Relaxed structures: Cu2Co2Al7

In Cu2Co2Al7, a fraction x of the Co atoms was replaced by Rh. Every composition used one cell of 11 atoms with 2 of these sites, and the atoms and the lattice relaxed.

Cu2CoRhAl7 (C2), relaxed in PBEsol (VASP):
{"group": "C2", "cell": {"a": 6.077, "b": 7.609, "c": 6.676, "beta": 102.14}, "sites": [["Al", "2b", 0, 0.0059, 0.5], ["Al", "4c", 0.1728, 0.9993, 0.9187], ["Al", "4c", 0.2084, 0.6992, 0.6954], ["Al", "4c", 0.23, 0.3024, 0.7008], ["Co", "2a", 0, 0.7067, 0], ["Cu", "4c", 0.1093, 0.4966, 0.361], ["Rh", "2a", 0, 0.2923, 0]]}

Cu2Rh2Al7 (C2/m), relaxed in PBEsol (VASP):
{"group": "C2/m", "cell": {"a": 6.117, "b": 7.667, "c": 6.75, "beta": 102.04}, "sites": [["Al", "2c", 0, 0, 0.5], ["Al", "4i", 0.1677, 0, 0.9116], ["Al", "8j", 0.2179, 0.3029, 0.6936], ["Cu", "4i", 0.1107, 0.5, 0.3642], ["Rh", "4g", 0, 0.2941, 0]]}
